LiTaTeO6 (Imma)

This crystal was modelled from LiSbWO6 (Imma) by replacing Sb by Bi, then replacing W by Te, then replacing Bi by Ta.

Method
The geometry is from r2SCAN (our DFT code, 500 eV cutoff) under symmetry constraints. Single-point runs followed with the hybrid HSE06@PBE (GPAW). Values from PBEsol (our DFT code) follow a separate relaxation.

Computing times, on virtual CPUs of a shared Intel Xeon (Granite Rapids) server
Method | k-points | One run
r2SCAN (our DFT code) | 4×4×4 | 2.3 min on 1 CPU
r2SCAN (VASP) | 4×4×4 | not given
PBEsol (our DFT code) | 4×4×4 | 1.9 min on 1 CPU
r2SCAN+D3(BJ)-ATM (our DFT code) | 4×4×4 | 76 s on 1 CPU
HSE06@PBE (GPAW) | 2×2×2 | not given
One run is the wall time to compute the 18-atom cell from scratch, at fixed geometry with those k-points, plus any analysis of its bands, orbitals and charges, which differs between methods.

A machine-learned potential finds that this structure, once disturbed, distorts and gains at least 30 meV per atom. Spin-orbit coupling is left out of the properties listed below, though the crystal holds Te.

Structure
The crystal is orthorhombic (Imma). Its primitive cell in POSCAR format:
LiTaTeO6
1.0
-3.6203 3.6052 5.1211
3.6203 -3.6052 5.1211
3.6203 3.6052 -5.1211
Li O Ta Te
2 12 2 2
Direct
0.5 0.5 0
0 0.5 0.5
0.323 0.07 0.6349
0.9262 0.6762 0.25
0.0738 0.3238 0.75
0.677 0.93 0.3651
0.677 0.3118 0.7469
0.0649 0.93 0.7531
0.9351 0.07 0.2469
0.323 0.6882 0.2531
0.6813 0.9313 0.75
0.0649 0.3118 0.1349
0.9351 0.6882 0.8651
0.3187 0.0687 0.25
0 0 0.5
0 0.5 0
0.5 0 0.5
0 0 0

Stability
At 0 K, PBEsol finds it unstable, with imaginary vibration at the zone centre (down to 242i cm⁻¹).

Properties
Property | r2SCAN | HSE06@PBE | PBEsol
Band gap (eV) | 3.06 | 4.16 | 2.32
Formation energy (eV/atom) | −1.996 | n/a | −1.883
Volume per atom (Å³) | 14.85 | n/a | 14.91
Bulk modulus (GPa) | n/a | n/a | 114

In r2SCAN the gap is indirect; the valence edge is mainly O p; the conduction edge is mainly O p, Te s and Ta d.